Relaxed structures: LiPtSn

In LiPtSn, a fraction x of the Li atoms was replaced by Mn. Every composition used one cell of 12 atoms with 4 of these sites, and the atoms and the lattice relaxed.

LiPtSn (F-43m), relaxed in HSE12s:
{"group": "F-43m", "cell": {"a": 6.149}, "sites": [["Li", "4a", 0, 0, 0], ["Pt", "4c", 0.25, 0.25, 0.25], ["Sn", "4b", 0, 0, 0.5]]}

Li3MnPt4Sn4 (P-43m), spin-polarized, not the ground state, relaxed in PBEsol:
{"group": "P-43m", "cell": {"a": 6.14}, "sites": [["Li", "3c", 0, 0.5, 0.5], ["Mn", "1a", 0, 0, 0], ["Pt", "4e", 0.2449, 0.2449, 0.2449], ["Sn", "1b", 0.5, 0.5, 0.5], ["Sn", "3d", 0, 0, 0.5]]}

Li3MnPt4Sn4 (P-43m), spin-polarized, not the ground state, relaxed in r2SCAN+rVV10:
{"group": "P-43m", "cell": {"a": 6.154}, "sites": [["Li", "3c", 0, 0.5, 0.5], ["Mn", "1a", 0, 0, 0], ["Pt", "4e", 0.2466, 0.2466, 0.2466], ["Sn", "1b", 0.5, 0.5, 0.5], ["Sn", "3d", 0, 0, 0.5]]}

Li3MnPt4Sn4 (P-43m), spin-polarized, not the ground state, relaxed in HSE12s:
{"group": "P-43m", "cell": {"a": 6.189}, "sites": [["Li", "3c", 0, 0.5, 0.5], ["Mn", "1a", 0, 0, 0], ["Pt", "4e", 0.2489, 0.2489, 0.2489], ["Sn", "1b", 0.5, 0.5, 0.5], ["Sn", "3d", 0, 0, 0.5]]}

LiMnPt2Sn2 (P-4m2), spin-polarized, relaxed in r2SCAN:
{"group": "P-4m2", "cell": {"a": 4.395, "c": 6.15}, "sites": [["Li", "1c", 0.5, 0.5, 0.5], ["Mn", "1a", 0, 0, 0], ["Pt", "2g", 0, 0.5, 0.7569], ["Sn", "1b", 0.5, 0.5, 0], ["Sn", "1d", 0, 0, 0.5]]}

LiMnPt2Sn2 (P-4m2), spin-polarized, relaxed in PBEsol:
{"group": "P-4m2", "cell": {"a": 4.365, "c": 6.069}, "sites": [["Li", "1c", 0.5, 0.5, 0.5], ["Mn", "1a", 0, 0, 0], ["Pt", "2g", 0, 0.5, 0.7592], ["Sn", "1b", 0.5, 0.5, 0], ["Sn", "1d", 0, 0, 0.5]]}

LiMnPt2Sn2 (P-4m2), spin-polarized, relaxed in r2SCAN+rVV10:
{"group": "P-4m2", "cell": {"a": 4.378, "c": 6.123}, "sites": [["Li", "1c", 0.5, 0.5, 0.5], ["Mn", "1a", 0, 0, 0], ["Pt", "2g", 0, 0.5, 0.7565], ["Sn", "1b", 0.5, 0.5, 0], ["Sn", "1d", 0, 0, 0.5]]}

LiMnPt2Sn2 (P-4m2), spin-polarized, relaxed in HSE12s:
{"group": "P-4m2", "cell": {"a": 4.414, "c": 6.186}, "sites": [["Li", "1c", 0.5, 0.5, 0.5], ["Mn", "1a", 0, 0, 0], ["Pt", "2g", 0, 0.5, 0.7524], ["Sn", "1b", 0.5, 0.5, 0], ["Sn", "1d", 0, 0, 0.5]]}

LiMnPt2Sn2 (P-4m2), spin-polarized, relaxed in HSE06:
{"group": "P-4m2", "cell": {"a": 4.407, "c": 6.18}, "sites": [["Li", "1c", 0.5, 0.5, 0.5], ["Mn", "1a", 0, 0, 0], ["Pt", "2g", 0, 0.5, 0.7539], ["Sn", "1b", 0.5, 0.5, 0], ["Sn", "1d", 0, 0, 0.5]]}

LiMn3Pt4Sn4 (P-43m), spin-polarized, relaxed in PBEsol:
{"group": "P-43m", "cell": {"a": 6.135}, "sites": [["Li", "1b", 0.5, 0.5, 0.5], ["Mn", "3d", 0, 0, 0.5], ["Pt", "4e", 0.2464, 0.2464, 0.7536], ["Sn", "1a", 0, 0, 0], ["Sn", "3c", 0, 0.5, 0.5]]}

LiMn3Pt4Sn4 (P-43m), spin-polarized, relaxed in r2SCAN+rVV10:
{"group": "P-43m", "cell": {"a": 6.178}, "sites": [["Li", "1b", 0.5, 0.5, 0.5], ["Mn", "3d", 0, 0, 0.5], ["Pt", "4e", 0.2469, 0.2469, 0.7531], ["Sn", "1a", 0, 0, 0], ["Sn", "3c", 0, 0.5, 0.5]]}

LiMn3Pt4Sn4 (P-43m), spin-polarized, relaxed in HSE12s:
{"group": "P-43m", "cell": {"a": 6.251}, "sites": [["Li", "1b", 0.5, 0.5, 0.5], ["Mn", "3d", 0, 0, 0.5], ["Pt", "4e", 0.2486, 0.2486, 0.7514], ["Sn", "1a", 0, 0, 0], ["Sn", "3c", 0, 0.5, 0.5]]}

MnPtSn (F-43m), spin-polarized, relaxed in r2SCAN:
{"group": "F-43m", "cell": {"a": 6.209}, "sites": [["Mn", "4a", 0, 0, 0], ["Pt", "4c", 0.25, 0.25, 0.25], ["Sn", "4b", 0, 0, 0.5]]}

MnPtSn (F-43m), spin-polarized, relaxed in r2SCAN+rVV10:
{"group": "F-43m", "cell": {"a": 6.183}, "sites": [["Mn", "4a", 0, 0, 0], ["Pt", "4c", 0.25, 0.25, 0.25], ["Sn", "4b", 0, 0, 0.5]]}

MnPtSn (F-43m), spin-polarized, relaxed in HSE12s:
{"group": "F-43m", "cell": {"a": 6.27}, "sites": [["Mn", "4a", 0, 0, 0], ["Pt", "4c", 0.25, 0.25, 0.25], ["Sn", "4b", 0, 0, 0.5]]}
